Monoclinic GeTiN2O from first principles

GeTiN2O was modelled from GeSiN2O (Cm; itself made from Si2N2O by substitution) by replacing Si by Ti.

Method
We optimised the atoms and lattice with plane-wave PBEsol in GPAW, keeping the symmetry. We then ran the hybrid HSEsol (VASP) and optB86b-vdW+U (VASP; U = 4.2 eV on Ti d) on the result.

Computing times, on virtual CPUs of a shared server
Method | k-points | One run
PBEsol (GPAW) | 6×6×5 | 4.8 min on 4 CPUs
optB86b-vdW+U (VASP) | 6×6×5 | not given
r2SCAN (VASP) | 6×6×5 | not given
HSEsol (VASP) | 3×3×3 | not given
One run is the wall time to compute the 10-atom cell from scratch, at fixed geometry with those k-points, plus any analysis of its bands, orbitals and charges, which differs between methods.

An atom moved by 0.9 Å as the cell relaxed, so its bonds may not be those that it was built with. The HSEsol k-mesh misses a band edge, which was reached by a step of 0.11 eV along the PBEsol bands. In optB86b-vdW+U, the conduction edge lies off the points of symmetry and was only roughly located, which at times puts the electron mass 10% or more off.

Structure
{"space_group": "Cm (No. 8)", "abc_angstrom": [5.422, 9.918, 5.33], "angles": [90, 98.84, 90], "sites": [["N", "4b", 0.1231, 0.2066, 0.3922], ["N", "4b", 0.4772, 0.2315, 0.9133], ["O", "2a", 0.1116, 0, 0.8149], ["O", "2a", 0.7338, 0, 0.2431], ["Ti", "4b", 0.2957, 0.3229, 0.1935], ["Ge", "4b", 0.1813, 0.1679, 0.7292]]}

Properties
Property | Method and value
Band gap (eV) | PBEsol gives 2.15, HSEsol gives 3.46, optB86b-vdW+U gives 2.60
Formation energy (eV/atom) | PBEsol gives −1.202
Volume per atom (Å³) | PBEsol gives 14.16
Harmonic-mean electron mass (m_e) | optB86b-vdW+U gives 1.303

In PBEsol the gap is nearly direct; the valence edge is mainly N p; the conduction edge is mainly Ti d.

Stability
At 0 K, the machine-learned potential MACE-MPA-0 finds no imaginary vibration in a supercell of 80 atoms.